Relaxed structures: Ni9GaGe2

The Ga and Ge atoms of Ni9GaGe2 were arranged in different patterns on the sites that they share. All patterns used one cell of 24 atoms with 6 of these sites, and the atoms and the lattice relaxed.

Ni9GaGe2 (P4/mmm), spin-polarized, relaxed in r2SCAN (VASP):
{"group": "P4/mmm", "cell": {"a": 3.536, "c": 10.61}, "sites": [["Ga", "1c", 0.5, 0.5, 0], ["Ge", "2h", 0.5, 0.5, 0.3322], ["Ni", "1a", 0, 0, 0], ["Ni", "2e", 0, 0.5, 0.5], ["Ni", "2g", 0, 0, 0.3343], ["Ni", "4i", 0, 0.5, 0.1674]]}

Ni9GaGe2 (P4/mmm), spin-polarized, relaxed in PBEsol (VASP):
{"group": "P4/mmm", "cell": {"a": 3.526, "c": 10.586}, "sites": [["Ga", "1c", 0.5, 0.5, 0], ["Ge", "2h", 0.5, 0.5, 0.3321], ["Ni", "1a", 0, 0, 0], ["Ni", "2e", 0, 0.5, 0.5], ["Ni", "2g", 0, 0, 0.3345], ["Ni", "4i", 0, 0.5, 0.1678]]}

Ni9GaGe2 (I4/mmm), I4/mmm order with 67% unlike pairs, spin-polarized, relaxed in PBEsol (VASP):
{"group": "I4/mmm", "cell": {"a": 4.987, "c": 21.162}, "sites": [["Ga", "4e", 0, 0, 0.1667], ["Ge", "2a", 0, 0, 0], ["Ge", "2b", 0, 0, 0.5], ["Ge", "4e", 0, 0, 0.3328], ["Ni", "4c", 0, 0.5, 0], ["Ni", "8f", 0.25, 0.25, 0.25], ["Ni", "8g", 0, 0.5, 0.1664], ["Ni", "16m", 0.2497, 0.2497, 0.4169]]}

Ni9GaGe2 (I4/mmm), I4/mmm order with 56% unlike pairs, spin-polarized, relaxed in r2SCAN (VASP):
{"group": "I4/mmm", "cell": {"a": 5.001, "c": 21.218}, "sites": [["Ga", "4e", 0, 0, 0.4171], ["Ge", "4e", 0, 0, 0.0832], ["Ge", "4e", 0, 0, 0.2502], ["Ni", "4d", 0, 0.5, 0.25], ["Ni", "8g", 0, 0.5, 0.0836], ["Ni", "8h", 0.2495, 0.2495, 0], ["Ni", "16m", 0.2498, 0.2498, 0.1668]]}

Ni9GaGe2 (I4/mmm), I4/mmm order with 56% unlike pairs, spin-polarized, relaxed in PBEsol (VASP):
{"group": "I4/mmm", "cell": {"a": 4.986, "c": 21.168}, "sites": [["Ga", "4e", 0, 0, 0.417], ["Ge", "4e", 0, 0, 0.0832], ["Ge", "4e", 0, 0, 0.2503], ["Ni", "4d", 0, 0.5, 0.25], ["Ni", "8g", 0, 0.5, 0.0836], ["Ni", "8h", 0.2494, 0.2494, 0], ["Ni", "16m", 0.2497, 0.2497, 0.167]]}
